Relaxed structures: Fe2Rh

In Fe2Rh, every Fe atom was replaced by Ti or V. Each began in the structure of Fe2Rh, and the atoms and the lattice relaxed within its symmetry.

Fe2Rh (Fd-3m), spin-polarized, relaxed in r2SCAN (our DFT code):
{"group": "Fd-3m", "origin": 2, "cell": {"a": 6.736}, "sites": [["Fe", "16d", 0, 0, 0.5], ["Rh", "8a", 0.125, 0.125, 0.125]]}

Fe2Rh (Fd-3m), spin-polarized, relaxed in rSCAN (VASP):
{"group": "Fd-3m", "origin": 2, "cell": {"a": 6.728}, "sites": [["Fe", "16d", 0, 0, 0.5], ["Rh", "8a", 0.125, 0.125, 0.125]]}

Fe2Rh (Fd-3m), spin-polarized, relaxed in HSE06 (our DFT code):
{"group": "Fd-3m", "origin": 2, "cell": {"a": 6.81}, "sites": [["Fe", "16d", 0, 0, 0.5], ["Rh", "8a", 0.125, 0.125, 0.125]]}

Ti2Rh (Fd-3m), unstable to distortion according to a learned potential, relaxed in r2SCAN (our DFT code):
{"group": "Fd-3m", "origin": 2, "cell": {"a": 7.129}, "sites": [["Rh", "8a", 0.125, 0.125, 0.125], ["Ti", "16d", 0, 0, 0.5]]}

Ti2Rh (Fd-3m), unstable to distortion according to a learned potential, relaxed in PBEsol (our DFT code):
{"group": "Fd-3m", "origin": 2, "cell": {"a": 7.07}, "sites": [["Rh", "8a", 0.125, 0.125, 0.125], ["Ti", "16d", 0, 0, 0.5]]}

Ti2Rh (Fd-3m), unstable to distortion according to a learned potential, relaxed in LDA (GPAW):
{"group": "Fd-3m", "origin": 2, "cell": {"a": 6.998}, "sites": [["Rh", "8a", 0.125, 0.125, 0.125], ["Ti", "16d", 0, 0, 0.5]]}

Ti2Rh (Fd-3m), unstable to distortion according to a learned potential, relaxed in rSCAN (VASP):
{"group": "Fd-3m", "origin": 2, "cell": {"a": 7.127}, "sites": [["Rh", "8b", 0.125, 0.125, 0.625], ["Ti", "16c", 0, 0, 0]]}

Ti2Rh (Fd-3m), unstable to distortion according to a learned potential, relaxed in HSE06 (our DFT code):
{"group": "Fd-3m", "origin": 2, "cell": {"a": 7.119}, "sites": [["Rh", "8b", 0.125, 0.125, 0.625], ["Ti", "16c", 0, 0, 0]]}

V2Rh (Fd-3m), relaxed in PBEsol (our DFT code):
{"group": "Fd-3m", "origin": 2, "cell": {"a": 6.771}, "sites": [["Rh", "8a", 0.125, 0.125, 0.125], ["V", "16d", 0, 0, 0.5]]}

V2Rh (Fd-3m), relaxed in LDA (GPAW):
{"group": "Fd-3m", "origin": 2, "cell": {"a": 6.717}, "sites": [["Rh", "8a", 0.125, 0.125, 0.125], ["V", "16d", 0, 0, 0.5]]}

V2Rh (Fd-3m), relaxed in rSCAN (VASP):
{"group": "Fd-3m", "origin": 2, "cell": {"a": 6.812}, "sites": [["Rh", "8a", 0.125, 0.125, 0.125], ["V", "16d", 0, 0, 0.5]]}

V2Rh (Fd-3m), relaxed in HSE06 (our DFT code):
{"group": "Fd-3m", "origin": 2, "cell": {"a": 6.772}, "sites": [["Rh", "8a", 0.125, 0.125, 0.125], ["V", "16d", 0, 0, 0.5]]}

V2Rh (Fd-3m), held on the lattice of Fe2Rh, relaxed in r2SCAN (our DFT code):
{"group": "Fd-3m", "origin": 2, "cell": {"a": 6.736}, "sites": [["Rh", "8a", 0.125, 0.125, 0.125], ["V", "16d", 0, 0, 0.5]]}

V2Rh (Fd-3m), held on the lattice of Fe2Rh, relaxed in PBEsol (our DFT code):
{"group": "Fd-3m", "origin": 2, "cell": {"a": 6.554}, "sites": [["Rh", "8a", 0.125, 0.125, 0.125], ["V", "16d", 0, 0, 0.5]]}

V2Rh (Fd-3m), held on the lattice of Fe2Rh, relaxed in LDA (GPAW):
{"group": "Fd-3m", "origin": 2, "cell": {"a": 6.494}, "sites": [["Rh", "8a", 0.125, 0.125, 0.125], ["V", "16d", 0, 0, 0.5]]}

V2Rh (Fd-3m), held on the lattice of Fe2Rh, relaxed in rSCAN (VASP):
{"group": "Fd-3m", "origin": 2, "cell": {"a": 6.728}, "sites": [["Rh", "8b", 0.125, 0.125, 0.625], ["V", "16c", 0, 0, 0]]}

V2Rh (Fd-3m), held on the lattice of Fe2Rh, relaxed in HSE06 (our DFT code):
{"group": "Fd-3m", "origin": 2, "cell": {"a": 6.81}, "sites": [["Rh", "8b", 0.125, 0.125, 0.625], ["V", "16c", 0, 0, 0]]}
